Computed properties of Hf2Te2SeS7 (P1)

This crystal was modelled from HfTeSe4 (C2/m) by replacing 87.5% of the Se by S in an ordered pattern.

Method
We optimised the atoms and lattice with plane-wave r2SCAN+D3(BJ) in our DFT code. For comparison we relaxed it with the hybrid HSE06+D3(BJ) (our DFT code).

Computing times, on virtual CPUs of a shared AMD EPYC server
Method | k-points | One run
r2SCAN+D3(BJ) (our DFT code) | 4×4×4 | 2.2 min on 1 CPU
SCAN (VASP) | 4×4×4 | not given
HSE06+D3(BJ) (our DFT code) | 3×3×3 | 96 s on 2 CPUs
HSE06+D3(BJ) (VASP) | 3×3×2 | not given
One run is the wall time to compute the 12-atom cell from scratch, at fixed geometry with those k-points, plus any analysis of its bands, orbitals and charges, which differs between methods. Semilocal runs correct the energies, forces and stresses of HSE06+D3(BJ) (our DFT code) for a coarse k-mesh, and a single run's time leaves them out.

Spin-orbit coupling is left out of the properties listed below, though the crystal holds Te. The formation energy's elemental references include the S8 molecule. HSE06+D3(BJ) (our DFT code): In tests on layered crystals, this functional made a layer's own lattice about 1% too small, and put the layers about 3% too close. The HSE06+D3(BJ) k-mesh is coarse, which can put its gap about 0.05 eV off.

Properties
Property | Method and value
Band gap (eV) | r2SCAN+D3(BJ) gives 1.13, HSE06+D3(BJ) gives 1.33
Formation energy (eV/atom) | r2SCAN+D3(BJ) gives −0.920, HSE06+D3(BJ) gives −0.917
Volume per atom (Å³) | r2SCAN+D3(BJ) gives 24.03, HSE06+D3(BJ) gives 22.67

In r2SCAN+D3(BJ) the gap is nearly direct in this ordered cell; the valence edge is mainly S p; the conduction edge is mainly Te p and S p. The hybrid RS-DDH in our DFT code has no result, as it needs a permittivity, and no sound one was reached.

Stability
At 0 K, r2SCAN+D3(BJ) finds no imaginary vibration at the zone centre. Its r2SCAN+D3(BJ) energy of mixing from HfTeSe4 and HfTeS4 in the C2/m structure is −5 meV/atom.

Structure
data_Hf2Te2SeS7
_symmetry_space_group_name_H-M 'P1'
_symmetry_Int_Tables_number 1
_cell_length_a 6.984
_cell_length_b 7.038
_cell_length_c 7.427
_cell_angle_alpha 105.3
_cell_angle_beta 105.39
_cell_angle_gamma 114.87
loop_
_atom_site_label
_atom_site_fract_x
_atom_site_fract_y
_atom_site_fract_z
S1 0.4469 0.1986 0.6627
S2 0.4483 0.1927 0.1596
S3 0.5557 0.8048 0.3419
Se1 0.5405 0.817 0.8395
S4 0.0418 0.277 0.8311
S5 0.0376 0.2749 0.327
S6 0.964 0.7207 0.1718
S7 0.9582 0.7184 0.669
Te1 0.4924 0.49 0.9931
Te2 0.4998 0.5101 0.5006
Hf1 0.0128 0.9984 0.0056
Hf2 0.002 0.9975 0.4982